Relaxed structures: Fe3GaC

In Fe3GaC, the spins of the Fe atoms were started parallel, alternating in sign from one plane of Fe to the next, or absent. The atoms, the lattice and the sizes of the moments relaxed in each state.

Fe3GaC (Pm-3m), spins ferromagnetic, relaxed in PBE (Quantum ESPRESSO):
{"group": "Pm-3m", "cell": {"a": 3.769}, "sites": [["C", "1b", 0.5, 0.5, 0.5], ["Fe", "3c", 0, 0.5, 0.5], ["Ga", "1a", 0, 0, 0]]}

Fe3GaC (started in Pm-3m), spins alternating (111) planes, relaxed in PBE (Quantum ESPRESSO) (doubtful):
{"group": "R-3m", "cell": {"a": 5.323, "c": 6.743}, "sites": [["C", "3b", 0, 0, 0.5], ["Fe", "9e", 0, 0.5, 0], ["Ga", "3a", 0, 0, 0]]}

Fe3GaC (Pm-3m), no spin, relaxed in PBE (Quantum ESPRESSO):
{"group": "Pm-3m", "cell": {"a": 3.736}, "sites": [["C", "1b", 0.5, 0.5, 0.5], ["Fe", "3c", 0, 0.5, 0.5], ["Ga", "1a", 0, 0, 0]]}
